Relaxed structures: NaLiSeO4

The amount of N in NaLiSeO4 was varied, by putting it in place of one O atom in cells of 28 and 7 atoms. In each cell the atoms and the lattice relaxed.

N substituting for O in NaLiSeO4 (I-4), 6.25% N, spin-polarized, relaxed in HSE06 (VASP):
28
Lattice="5.2787 -5.265 -0.0056 5.24 5.2262 -0.0439 -5.295 -0.0081 7.7524" pbc="T T T"
O 3.451 -1.088 0.91
O 1.854 1.064 0.931
O 7.094 1.058 0.939
O 8.692 -1.122 0.966
Se 2.642 -0.033 1.881
Se 7.873 -0.033 1.887
O 6.767 -0.832 2.803
O 3.719 0.779 2.831
O 3.707 -4.47 2.892
N 1.571 -0.847 2.981
Li 5.242 -0.034 3.812
Na 2.572 2.59 3.785
Li -0.079 -0.001 3.909
Na 2.661 -2.72 4.017
O 0.748 -3.744 4.87
O -0.862 -1.555 4.883
O 4.499 -1.53 4.865
O 0.781 1.526 4.876
Se -0.042 -2.645 5.799
Se -0.018 2.622 5.805
O 1.07 -1.845 6.709
O -1.157 1.822 6.682
O -1.117 -3.439 6.754
O 1.05 3.387 6.788
Li -2.629 -2.652 7.745
Li 2.602 -2.66 7.71
Na -0.036 -0.007 7.674
Na 5.203 -0.021 7.672

N substituting for O in NaLiSeO4 (I-4), 6.25% N, spin-polarized, relaxed in PBEsol (Quantum ESPRESSO):
28
Lattice="5.3046 -5.2961 -0.0055 5.2599 5.2512 -0.0512 -5.3238 -0.011 7.6716" pbc="T T T"
O 3.477 -1.101 0.881
O 8.74 -1.146 0.942
O 1.856 1.077 0.903
O 7.119 1.062 0.904
Se 2.642 -0.044 1.859
Se 7.908 -0.04 1.86
O 6.787 -0.848 2.778
O 3.728 0.776 2.827
O 3.735 -4.486 2.872
N 1.575 -0.855 2.971
Na 2.573 2.599 3.735
Li 5.266 -0.046 3.767
Li -0.073 -0.003 3.864
Na 2.671 -2.73 3.978
O 0.758 -3.777 4.802
O -0.874 -1.556 4.814
O 4.512 -1.533 4.805
O 0.791 1.522 4.819
Se -0.045 -2.662 5.731
Se -0.024 2.632 5.747
O 1.082 -1.853 6.645
O -1.183 1.819 6.616
O -1.136 -3.467 6.686
O 1.052 3.406 6.741
Li 2.607 -2.681 7.623
Na -0.043 -0.012 7.574
Na 5.215 -0.026 7.582
Li -2.643 -2.673 7.666

N substituting for O in NaLiSeO4 (I-4), 6.25% N, spin-polarized, relaxed in r2SCAN (VASP):
28
Lattice="5.2766 -5.2698 -0.0018 5.235 5.2282 -0.0559 -5.2984 -0.019 7.5883" pbc="T T T"
Li 2.666 -2.657 0.006
O 3.467 -1.092 0.854
O 8.702 -1.14 0.924
O 1.832 1.067 0.896
O 7.071 1.053 0.884
Se 2.637 -0.046 1.838
Se 7.868 -0.038 1.837
O 3.717 -4.454 2.843
O 6.759 -0.85 2.757
O 3.721 0.784 2.786
N 1.574 -0.878 2.94
Li 5.245 -0.034 3.714
Na 2.561 2.579 3.672
Li -0.08 -0.013 3.828
Na 2.671 -2.733 3.979
O 0.758 -3.757 4.748
O 4.497 -1.516 4.742
O -0.889 -1.554 4.763
O 0.798 1.515 4.758
Se -0.052 -2.654 5.675
Se -0.022 2.62 5.679
O -1.192 1.804 6.523
O -1.133 -3.468 6.624
O 1.069 -1.84 6.582
O 1.04 3.384 6.687
Li 2.583 -2.681 7.55
Na -0.049 -0.005 7.478
Na 5.186 -0.032 7.502

N substituting for O in NaLiSeO4 (I-4), 25% N, spin-polarized, relaxed in HSE06 (VASP):
7
Lattice="5.2951 -0.0877 -0.0944 -0.0876 5.2513 -0.0711 -2.7599 2.618 4.0094" pbc="T T T"
Li 2.566 2.584 -0.08
O 3.357 4.126 0.891
O 1.856 1.038 0.961
Se 2.533 5.185 1.849
N 1.432 4.379 2.924
O -1.707 6.05 2.945
Na 2.434 7.746 3.839

N substituting for O in NaLiSeO4 (I-4), 25% N, spin-polarized, relaxed in PBEsol (Quantum ESPRESSO):
7
Lattice="5.2851 -0.1108 -0.11 -0.1094 5.2805 -0.0781 -2.7772 2.6385 4.002" pbc="T T T"
Li 2.561 2.583 -0.088
O 1.845 1.04 0.936
O 3.342 4.128 0.868
Se 2.491 5.193 1.827
N 1.396 4.399 2.923
O -1.731 6.088 2.962
Na 2.373 7.776 3.778

N substituting for O in NaLiSeO4 (I-4), 25% N, spin-polarized, relaxed in r2SCAN (VASP):
7
Lattice="5.304 -0.1047 -0.1166 -0.1049 5.2396 -0.0934 -2.7912 2.6027 3.9364" pbc="T T T"
Na 5.179 5.105 -0.209
O 3.366 4.099 0.823
O 1.851 1.036 0.91
Se 2.508 5.153 1.778
N 1.393 4.334 2.839
O -1.746 6.042 2.92
Li -0.224 5.164 3.824
